Relaxed structures: HfTiN2

Superlattices of HfTiN2 and HfTiC2 were built with (0001) interfaces. Each has n planes of N and then n of C, and n was varied. Each stands free: its atoms and lattice relaxed, so the two kinds of layer share one in-plane lattice. The two pure crystals are given unstrained, in the same structure.

HfTiCN (P3m1), 3 + 3 superlattice, relaxed in LDA (VASP):
{"group": "P3m1", "cell": {"a": 3.064, "c": 15.559}, "sites": [["C", "1a", 0, 0, 0.2442], ["C", "1a", 0, 0, 0.423], ["C", "1a", 0, 0, 0.5786], ["Hf", "1b", "1/3", "2/3", 0.0004], ["Hf", "1b", "1/3", "2/3", 0.3345], ["Hf", "1b", "1/3", "2/3", 0.6634], ["N", "1a", 0, 0, 0.084], ["N", "1a", 0, 0, 0.7555], ["N", "1a", 0, 0, 0.9141], ["Ti", "1c", "2/3", "1/3", 0.1701], ["Ti", "1c", "2/3", "1/3", 0.4991], ["Ti", "1c", "2/3", "1/3", 0.8331]]}

HfTiCN (P-6m2), 4 + 4 superlattice, relaxed in LDA (VASP):
{"group": "P-6m2", "cell": {"a": 3.072, "c": 20.63}, "sites": [["C", "2g", 0, 0, 0.0571], ["C", "2g", 0, 0, 0.1914], ["Hf", "2h", "1/3", "2/3", 0.1236], ["Hf", "2h", "1/3", "2/3", 0.3742], ["N", "2g", 0, 0, 0.3119], ["N", "2g", 0, 0, 0.44], ["Ti", "1e", "2/3", "1/3", 0], ["Ti", "1f", "2/3", "1/3", 0.5], ["Ti", "2i", "2/3", "1/3", 0.2471]]}
